Computed properties of Ga4TaNb3O16 (I-42m)

Ga4TaNb3O16 was built from ScNbO4 (I-4m2; itself made from TiO2 by substitution) by replacing Sc by Ga, then replacing 25% of the Nb by Ta in an ordered pattern.

Structure relaxed by PBEsol in a DFT program. Relaxed separately: the machine-learned potential MACE-MPA-0 and r2SCAN.

Computing times, on virtual CPUs of a shared Intel Xeon (Granite Rapids) server
Method | k-points | One run
PBEsol | 3×3×3 | 1.8 min on 1 CPU
r2SCAN | 3×3×3 | 51 s on 1 CPU
MACE-MPA-0 | n/a | under 1 s on 1 CPU
One run is the wall time to compute the 24-atom cell from scratch, at fixed geometry with those k-points, plus any analysis of its bands, orbitals and charges, which differs between methods.

Property | PBEsol | MACE-MPA-0 | r2SCAN
Band gap (eV) | 1.83 | n/a | 2.23
Formation energy (eV/atom) | −2.356 | −2.426 | −2.520
Volume per atom (Å³) | 12.16 | 12.66 | 12.13
Bulk modulus (GPa) | 181 | 168 | n/a
Harmonic-mean electron mass (m_e) | 0.542 | n/a | 0.584
Harmonic-mean hole mass (m_e) | 1.24 | n/a | 1.28
Shear modulus (GPa) | 50 | 50 | n/a

In PBEsol the gap is direct in this ordered cell; the valence edge is mainly O p; the conduction edge is mainly Nb d.

At 0 K, PBEsol finds no imaginary vibration at the zone centre.

data_Ga4TaNb3O16
_symmetry_space_group_name_H-M 'I-42m'
_symmetry_Int_Tables_number 121
_cell_length_a 5.394
_cell_length_b 5.394
_cell_length_c 20.065
_cell_angle_alpha 90
_cell_angle_beta 90
_cell_angle_gamma 90
loop_
_atom_site_label
_atom_site_fract_x
_atom_site_fract_y
_atom_site_fract_z
O1 0 0 0.4
O2 0 0.5 0.15
O3 0 0 0.0999
O4 0.25 0.25 0.4785
O5 0.2502 0.2502 0.2717
Ga1 0.2499 0.2499 0.3749
Ta1 0 0 0.5
Nb1 0 0.5 0.25
Nb2 0 0 0

Ta has 6 O at 1.96 to 2.01 Å; Nb has 6 O at 1.96 to 2.01 Å; Ga has 6 O at 1.97 to 2.08 Å.